Tetragonal ZrSiC2 from first principles

This crystal was modelled from SiC (F-43m) by replacing 50% of the Si by Ti in an ordered pattern, then replacing Ti by Zr.

VASP relaxed the cell in PBEsol, with PBE PAW potentials (C, Si, Zr_sv), a 520 eV cutoff, Gaussian smearing of 0.1 eV. A copy was also relaxed with the machine-learned potential SevenNet-0.

Computing times, on virtual CPUs of a shared server
Method | k-points | One run
PBEsol (VASP) | 11×11×8 | 40 s on 1 CPU
LAK (VASP) | 11×11×8 | 3.1 min on 1 CPU
SevenNet-0 | n/a | under 1 s on 1 CPU
One run is the wall time to compute the 4-atom cell from scratch, at fixed geometry with those k-points, plus any analysis of its bands, orbitals and charges, which differs between methods.

The formation energy's elemental references include diamond-cubic C.

The crystal is tetragonal (P-4m2). Its primitive cell in extended XYZ format, in Å:
4
Lattice="2.3284 -2.3284 0 2.3284 2.3284 0 0 0 4.8407" pbc="T T T"
C 0 0 0.183
C 2.328 0 2.238
Zr 1.164 1.164 3.631
Si 1.164 -1.164 1.21

Zr has 4 C at 2.16 Å; Si has 4 C at 1.94 Å.

At 0 K, PBEsol finds no imaginary vibration at the zone centre. In PBEsol it is unstable against its elements.

Property | Method and value
Formation energy (eV/atom) | PBEsol gives 0.073, SevenNet-0 gives −0.136
Volume per atom (Å³) | PBEsol gives 13.12, SevenNet-0 gives 13.12
Bulk modulus (GPa) | SevenNet-0 gives 129
Highest TO phonon at Γ (cm⁻¹) | PBEsol gives 722, SevenNet-0 gives 655

It has no band gap in PBEsol.